Relaxed structures: HfSe2

Sheets with different numbers of (0001) layers were taken from layered HfSe2, stacked as in the bulk. Each sheet stands free in vacuum, and its atoms and in-plane lattice relaxed.

A sheet of HfSe2 (P-3m1), 4 layers, relaxed in PBE+D3(BJ) (GPAW):
12
Lattice="3.7196 0 0 -1.8598 3.2213 0 0 0 34.3754" pbc="T T F"
Se 0 2.148 6.471
Hf 0 0 8.063
Se 1.86 1.074 9.65
Se 0 2.148 12.563
Hf 0 0 14.15
Se 1.86 1.074 15.737
Se 0 2.148 18.638
Hf 0 0 20.225
Se 1.86 1.074 21.812
Se 0 2.148 24.725
Hf 0 0 26.313
Se 1.86 1.074 27.904
